Relaxed structures: Ga2Al6P6BiSb

Hydrostatic pressure was applied to Ga2Al6P6BiSb. The atoms and the lattice relaxed at each pressure.

Ga2Al6P6BiSb (Cm), at 0.5 GPa, relaxed in r2SCAN (VASP):
{"group": "Cm", "cell": {"a": 27.245, "b": 3.975, "c": 6.887, "beta": 104.63}, "sites": [["Al", "2a", 0.0108, 0.5, 0.1739], ["Al", "2a", 0.0112, 0, 0.6817], ["Al", "2a", 0.2469, 0.5, 0.4145], ["Al", "2a", 0.247, 0, 0.9132], ["Al", "2a", 0.3636, 0, 0.3636], ["Al", "2a", 0.3659, 0.5, 0.8661], ["Bi", "2a", 0.4658, 0, 0.4655], ["Ga", "2a", 0.1286, 0.5, 0.6282], ["Ga", "2a", 0.1291, 0, 0.1288], ["P", "2a", 0.1004, 0.5, 0.2662], ["P", "2a", 0.1006, 0, 0.7676], ["P", "2a", 0.2189, 0.5, 0.7193], ["P", "2a", 0.2194, 0, 0.2194], ["P", "2a", 0.3372, 0.5, 0.5051], ["P", "2a", 0.3375, 0, 0.003], ["Sb", "2a", 0.467, 0.5, 0.9672]]}

Ga2Al6P6BiSb (Cm), at 0.5 GPa, relaxed in PBEsol (VASP):
{"group": "Cm", "cell": {"a": 27.22, "b": 3.965, "c": 6.865, "beta": 104.6}, "sites": [["Al", "2a", 0.0115, 0.5, 0.1743], ["Al", "2a", 0.012, 0, 0.6829], ["Al", "2a", 0.2466, 0.5, 0.414], ["Al", "2a", 0.2468, 0, 0.9123], ["Al", "2a", 0.3627, 0, 0.3623], ["Al", "2a", 0.3655, 0.5, 0.8655], ["Bi", "2a", 0.4652, 0, 0.4646], ["Ga", "2a", 0.1288, 0.5, 0.6291], ["Ga", "2a", 0.1294, 0, 0.1298], ["P", "2a", 0.1011, 0.5, 0.2673], ["P", "2a", 0.1013, 0, 0.7689], ["P", "2a", 0.2189, 0.5, 0.7191], ["P", "2a", 0.2195, 0, 0.2192], ["P", "2a", 0.3369, 0.5, 0.5049], ["P", "2a", 0.3373, 0, 0.0021], ["Sb", "2a", 0.4666, 0.5, 0.967]]}

Ga2Al6P6BiSb (Cm), at 1 GPa, relaxed in r2SCAN (VASP):
{"group": "Cm", "cell": {"a": 27.192, "b": 3.967, "c": 6.871, "beta": 104.63}, "sites": [["Al", "2a", 0.0108, 0.5, 0.174], ["Al", "2a", 0.0112, 0, 0.6817], ["Al", "2a", 0.2469, 0.5, 0.4145], ["Al", "2a", 0.247, 0, 0.9132], ["Al", "2a", 0.3636, 0, 0.3636], ["Al", "2a", 0.3659, 0.5, 0.8661], ["Bi", "2a", 0.4657, 0, 0.4655], ["Ga", "2a", 0.1286, 0.5, 0.6282], ["Ga", "2a", 0.1291, 0, 0.1288], ["P", "2a", 0.1005, 0.5, 0.2662], ["P", "2a", 0.1007, 0, 0.7676], ["P", "2a", 0.2189, 0.5, 0.7193], ["P", "2a", 0.2194, 0, 0.2194], ["P", "2a", 0.3372, 0.5, 0.5052], ["P", "2a", 0.3376, 0, 0.003], ["Sb", "2a", 0.4669, 0.5, 0.9672]]}

Ga2Al6P6BiSb (Cm), at 1 GPa, relaxed in PBEsol (VASP):
{"group": "Cm", "cell": {"a": 27.165, "b": 3.956, "c": 6.85, "beta": 104.6}, "sites": [["Al", "2a", 0.0116, 0.5, 0.1745], ["Al", "2a", 0.012, 0, 0.6829], ["Al", "2a", 0.2466, 0.5, 0.414], ["Al", "2a", 0.2468, 0, 0.9123], ["Al", "2a", 0.3626, 0, 0.3622], ["Al", "2a", 0.3655, 0.5, 0.8655], ["Bi", "2a", 0.4651, 0, 0.4644], ["Ga", "2a", 0.1288, 0.5, 0.6291], ["Ga", "2a", 0.1294, 0, 0.1299], ["P", "2a", 0.1012, 0.5, 0.2674], ["P", "2a", 0.1014, 0, 0.769], ["P", "2a", 0.2189, 0.5, 0.7191], ["P", "2a", 0.2195, 0, 0.2192], ["P", "2a", 0.3369, 0.5, 0.505], ["P", "2a", 0.3373, 0, 0.002], ["Sb", "2a", 0.4665, 0.5, 0.9669]]}

Ga2Al6P6BiSb (Cm), at 1.5 GPa, relaxed in r2SCAN (VASP):
{"group": "Cm", "cell": {"a": 27.141, "b": 3.958, "c": 6.856, "beta": 104.62}, "sites": [["Al", "2a", 0.0108, 0.5, 0.1741], ["Al", "2a", 0.0113, 0, 0.6817], ["Al", "2a", 0.2469, 0.5, 0.4145], ["Al", "2a", 0.247, 0, 0.9132], ["Al", "2a", 0.3635, 0, 0.3635], ["Al", "2a", 0.3659, 0.5, 0.8661], ["Bi", "2a", 0.4656, 0, 0.4654], ["Ga", "2a", 0.1287, 0.5, 0.6282], ["Ga", "2a", 0.1291, 0, 0.1288], ["P", "2a", 0.1005, 0.5, 0.2662], ["P", "2a", 0.1007, 0, 0.7676], ["P", "2a", 0.2189, 0.5, 0.7193], ["P", "2a", 0.2194, 0, 0.2194], ["P", "2a", 0.3372, 0.5, 0.5052], ["P", "2a", 0.3376, 0, 0.003], ["Sb", "2a", 0.4669, 0.5, 0.9671]]}

Ga2Al6P6BiSb (Cm), at 1.5 GPa, relaxed in PBEsol (VASP):
{"group": "Cm", "cell": {"a": 27.112, "b": 3.946, "c": 6.835, "beta": 104.59}, "sites": [["Al", "2a", 0.0117, 0.5, 0.1746], ["Al", "2a", 0.0121, 0, 0.683], ["Al", "2a", 0.2465, 0.5, 0.4139], ["Al", "2a", 0.2468, 0, 0.9122], ["Al", "2a", 0.3625, 0, 0.3621], ["Al", "2a", 0.3654, 0.5, 0.8655], ["Bi", "2a", 0.4649, 0, 0.4642], ["Ga", "2a", 0.1288, 0.5, 0.6292], ["Ga", "2a", 0.1294, 0, 0.13], ["P", "2a", 0.1012, 0.5, 0.2675], ["P", "2a", 0.1014, 0, 0.7691], ["P", "2a", 0.2189, 0.5, 0.719], ["P", "2a", 0.2195, 0, 0.2192], ["P", "2a", 0.3369, 0.5, 0.505], ["P", "2a", 0.3373, 0, 0.002], ["Sb", "2a", 0.4664, 0.5, 0.9668]]}
